Crystal record: Pd4GeGa (P-6m2)

Pd4GeGa was modelled from Pt4GeSi (P-6m2; itself made from Co2Ge by substitution) by replacing Pt by Pd, then replacing Si by Ga.

Structure relaxed by PBEsol in the program VASP. Relaxed separately: the machine-learned potential MACE-MPA-0.

Computing times, on virtual CPUs of a shared server
Method | k-points | One run
PBEsol (VASP) | 10×10×7 | 1.7 min on 1 CPU
MACE-MPA-0 | n/a | under 1 s on 1 CPU
One run is the wall time to compute the 6-atom cell from scratch, at fixed geometry with those k-points, plus any analysis of its bands, orbitals and charges, which differs between methods.

A machine-learned potential finds that this structure, once disturbed, distorts and gains at least 77 meV per atom. The density of states is a broadened average over interpolated bands, and can be 20% or more from the value at the Fermi level itself.

data_Pd4GeGa
_symmetry_space_group_name_H-M 'P-6m2'
_symmetry_Int_Tables_number 187
_cell_length_a 4.277
_cell_length_b 4.277
_cell_length_c 5.483
_cell_angle_alpha 90
_cell_angle_beta 90
_cell_angle_gamma 120
loop_
_atom_site_label
_atom_site_fract_x
_atom_site_fract_y
_atom_site_fract_z
Ga1 0.3333 0.6667 0.5
Ge1 0 0 0
Pd1 0.3333 0.6667 0
Pd2 0.6667 0.3333 0.2501
Pd3 0 0 0.5

Formation energy (eV/atom): PBEsol gives −0.533, MACE-MPA-0 gives −0.512
Volume per atom (Å³): PBEsol gives 14.48, MACE-MPA-0 gives 15.24
Density of states at E_F (states/eV per atom): PBEsol gives 0.42

It has no band gap in PBEsol.

At 0 K, MACE-MPA-0 finds it unstable against strain.